Ti3SiS8 (C2/m)

This crystal was built from Ti3SiO8 (C2/m; itself made from TiO2 by substitution) by replacing O by S.

Method
The geometry is from PBEsol (VASP, 520 eV cutoff) under symmetry constraints. Values from the machine-learned potential SevenNet-0 follow a separate relaxation.

Computing times, on virtual CPUs of a shared server
Method | k-points | One run
PBEsol (VASP) | 6×6×6 | 3.3 min on 4 CPUs
SevenNet-0 | n/a | under 1 s on 1 CPU
One run is the wall time to compute the 12-atom cell from scratch, at fixed geometry with those k-points, plus any analysis of its bands, orbitals and charges, which differs between methods.

A machine-learned potential finds that this structure, once disturbed, distorts and gains at least 10 meV per atom. The density of states is a broadened average over interpolated bands, and can be 20% or more from the value at the Fermi level itself. The formation energy's elemental references include the S8 molecule.

Properties
Method | Formation energy (eV/atom) | Volume per atom (Å³) | Bulk modulus (GPa) | Density of states within 0.4 eV of E_F (states/eV per atom)
PBEsol | −1.026 | 17.72 | n/a | 0.21
SevenNet-0 | −0.963 | 18.89 | 56 | n/a

It has no band gap in PBEsol, and the states at the Fermi level are mainly Ti d and S p. The tight-binding model GFN1-xTB disagrees on the density of states within 0.4 eV of E_F, giving 0.47 states/eV per atom.

Stability
At 0 K, SevenNet-0 finds it unstable, with imaginary vibration at the zone centre (down to 165i cm⁻¹).

Structure
The crystal is monoclinic (C2/m). Its primitive cell in POSCAR format:
Ti3SiS8
1.0
5.2954 -3.3885 -0.0313
5.2954 3.3885 -0.0313
-0.0297 0 5.9251
S Si Ti
8 1 3
Direct
0.1176 0.6345 0.351
0.6185 0.6185 0.1489
0.3815 0.3815 0.8511
0.3655 0.8824 0.649
0.6345 0.1176 0.351
0.1241 0.1241 0.1634
0.8759 0.8759 0.8366
0.8824 0.3655 0.649
0 0 0.5
0.5 0.5 0.5
0.5 0 0
0 0.5 0